TiMoNb3Ru5 (Pm)

TiMoNb3Ru5 was derived from TiTaNb3Ru5 (Pm; itself made from NbRu by substitution) by replacing Ta by Mo.

We optimised the atoms and lattice with plane-wave PBE, keeping the symmetry. For comparison we relaxed it with r2SCAN.

Computing times, on virtual CPUs of a shared Intel Xeon (Granite Rapids) server
Method | k-points | One run
PBE | 5×11×5 | 4.7 min on 1 CPU
r2SCAN | 5×11×5 | 2.9 min on 2 CPUs
One run is the wall time to compute the 10-atom cell from scratch, at fixed geometry with those k-points, plus any analysis of its bands, orbitals and charges, which differs between methods.

The density of states is a broadened average over interpolated bands, and can be 20% or more from the value at the Fermi level itself.

{"space_group": "Pm (No. 6)", "abc_angstrom": [6.906, 3.042, 7.421], "angles": [90, 95.81, 90], "sites": [["Ti", "1a", 0.5847, 0, 0.7976], ["Nb", "1a", 0.4431, 0, 0.2176], ["Nb", "1a", 0.8018, 0, 0.4005], ["Nb", "1a", 0.16, 0, 0.587], ["Ru", "1b", 0.2981, 0.5, 0.9007], ["Ru", "1b", 0.717, 0.5, 0.0724], ["Ru", "1b", 0.1232, 0.5, 0.271], ["Ru", "1b", 0.481, 0.5, 0.5266], ["Ru", "1b", 0.8786, 0.5, 0.7248], ["Mo", "1a", 0.0125, 0, 0.0018]]}

Property | PBE | r2SCAN
Formation energy (eV/atom) | −0.252 | −0.300
Volume per atom (Å³) | 15.51 | 15.30
Density of states at E_F (states/eV per atom) | 0.69 | 0.60

It has no band gap in PBE, and the states at the Fermi level are mainly Ru d and Nb d. The machine-learned potential SevenNet-l3i5 has no result, as it relaxes the crystal to another structure.